Relaxed structures: Ba2BiTaO6

In Ba2BiTaO6, every Bi atom was replaced by Al or Ru. Each began in the structure of Ba2BiTaO6, and the atoms and the lattice relaxed within its symmetry.

Ba2BiTaO6 (R-3), relaxed in LDA (SIESTA):
{"group": "R-3", "cell": {"a": 6.053, "c": 14.458}, "sites": [["Ba", "6c", 0, 0, 0.2519], ["Bi", "3a", 0, 0, 0], ["O", "18f", 0.0327, 0.5781, 0.2452], ["Ta", "3b", 0, 0, 0.5]]}

Ba2AlTaO6 (Fm-3m), relaxed in PBEsol (VASP):
{"group": "Fm-3m", "cell": {"a": 7.941}, "sites": [["Al", "4a", 0, 0, 0], ["Ba", "8c", 0.25, 0.25, 0.25], ["O", "24e", 0, 0, 0.2474], ["Ta", "4b", 0, 0, 0.5]]}
